Crystal record: Ca5Sb2OTe (P4/mmm)

Ca5Sb2OTe was built from Ba5Sb2OSe (P4/mmm) by replacing Se by Te, then replacing Ba by Ca.

How was it computed?
Structure relaxed by r2SCAN in a DFT program. Relaxed separately: the hybrid HSE06, PBEsol and the machine-learned potential SevenNet-0.

Computing times, on virtual CPUs of a shared AMD EPYC server
Method | k-points | One run
r2SCAN | 7×7×3 | 53 s on 1 CPU
PBEsol | 7×7×3 | 37 s on 1 CPU
r2SCAN+rVV10 | 7×7×3 | 26 s on 1 CPU
HSE06 | 7×7×3 | 34 s on 6 CPUs
SevenNet-0 | n/a | under 1 s on 1 CPU
One run is the wall time to compute the 9-atom cell from scratch, at fixed geometry with those k-points, plus any analysis of its bands, orbitals and charges, which differs between methods.

Spin-orbit coupling is left out of the properties listed below, though the crystal holds Sb and Te.

Where are the atoms?
The crystal is tetragonal (P4/mmm). Its primitive cell in POSCAR format:
Ca5Sb2OTe
1.0
4.6563 0 0
0 4.6563 0
0 0 11.3443
O Te Sb Ca
1 1 2 5
Direct
0.5 0.5 0.5
0.5 0.5 0
0 0 0.2968
0 0 0.7032
0 0 0
0 0.5 0.5
0.5 0 0.5
0.5 0.5 0.2694
0.5 0.5 0.7306

What does the calculation predict?
Band gap (eV): r2SCAN gives 1.25, HSE06 gives 1.57, PBEsol gives 0.78
Formation energy (eV/atom): r2SCAN gives −1.859, HSE06 gives −1.748, PBEsol gives −1.662, SevenNet-0 gives −1.633
Volume per atom (Å³): r2SCAN gives 27.33, HSE06 gives 27.38, PBEsol gives 26.47, SevenNet-0 gives 27.72
Bulk modulus (GPa): HSE06 gives 48, PBEsol gives 49, SevenNet-0 gives 43
Harmonic-mean electron mass (m_e): r2SCAN gives 0.256, HSE06 gives 0.249, PBEsol gives 0.208
Harmonic-mean hole mass (m_e): r2SCAN gives 0.25, HSE06 gives 0.25, PBEsol gives 0.20

In r2SCAN the gap is direct; the valence edge is mainly Sb p; the conduction edge is mainly Ca d and Ca s.

What is known of its stability?
At 0 K, r2SCAN finds no imaginary vibration at the zone centre.